Relaxed structures: CdZnSeTe

In CdZnSeTe, every Cd atom was replaced by Mg, Sn, Hg or Pb. Each began in the structure of CdZnSeTe, and the atoms and the lattice relaxed within its symmetry.

CdZnSeTe (Cc), relaxed in PBEsol (VASP):
{"group": "Cc", "cell": {"a": 8.611, "b": 8.612, "c": 7.358, "beta": 125.16}, "sites": [["Cd", "4a", 0.0009, 0.1344, 0.9998], ["Se", "4a", 0.3759, 0.1122, 0.2502], ["Te", "4a", 0.3502, 0.3622, 0.7498], ["Zn", "4a", 0.4786, 0.1124, 0.0002]]}

MgZnSeTe (Cc), relaxed in PBEsol (VASP):
{"group": "Cc", "cell": {"a": 8.549, "b": 8.545, "c": 7.296, "beta": 125.13}, "sites": [["Mg", "4a", 0.0042, 0.1401, 0.0002], ["Se", "4a", 0.3713, 0.1145, 0.2503], ["Te", "4a", 0.3525, 0.3673, 0.7496], ["Zn", "4a", 0.4776, 0.1151, 0.9998]]}

SnZnSeTe (Cc), relaxed in r2SCAN (VASP) (doubtful: it relaxed to a cell whose proportions differ from the given one's by over 8%):
{"group": "Cc", "cell": {"a": 8.303, "b": 10.654, "c": 6.642, "beta": 126.77}, "sites": [["Se", "4a", 0.3798, 0.091, 0.2827], ["Sn", "4a", 0.4727, 0.3755, 0.4261], ["Te", "4a", 0.373, 0.3458, 0.7883], ["Zn", "4a", 0.4801, 0.1118, 0.0028]]}

HgZnSeTe (Cc), relaxed in r2SCAN (VASP):
{"group": "Cc", "cell": {"a": 8.699, "b": 8.698, "c": 7.426, "beta": 125.11}, "sites": [["Hg", "4a", 0.4999, 0.3716, 0.5003], ["Se", "4a", 0.3787, 0.1123, 0.2507], ["Te", "4a", 0.3485, 0.3586, 0.7489], ["Zn", "4a", 0.4786, 0.1094, 0.0001]]}

PbZnSeTe (Cc), relaxed in r2SCAN (VASP) (doubtful: this method may have relaxed the cell to another structure than the given one):
{"group": "Cc", "cell": {"a": 8.614, "b": 10.741, "c": 6.633, "beta": 128.05}, "sites": [["Pb", "4a", 0.4695, 0.3725, 0.4177], ["Se", "4a", 0.3884, 0.091, 0.2869], ["Te", "4a", 0.3653, 0.3422, 0.7889], ["Zn", "4a", 0.4824, 0.1114, 0.0065]]}

PbZnSeTe (Cc), held on the lattice of CdZnSeTe, relaxed in PBEsol (VASP):
{"group": "Cc", "cell": {"a": 8.611, "b": 8.612, "c": 7.358, "beta": 125.16}, "sites": [["Pb", "4a", 0.0162, 0.2176, 0.0349], ["Se", "4a", 0.3438, 0.0268, 0.1712], ["Te", "4a", 0.3544, 0.4037, 0.7875], ["Zn", "4a", 0.4912, 0.1393, 0.0064]]}

PbZnSeTe (Cc), held on the lattice of CdZnSeTe, relaxed in r2SCAN (VASP):
{"group": "Cc", "cell": {"a": 8.683, "b": 8.684, "c": 7.405, "beta": 125.16}, "sites": [["Pb", "4a", 0.016, 0.2067, 0.0331], ["Se", "4a", 0.3498, 0.0327, 0.1775], ["Te", "4a", 0.3509, 0.3996, 0.7869], ["Zn", "4a", 0.4889, 0.1374, 0.0025]]}
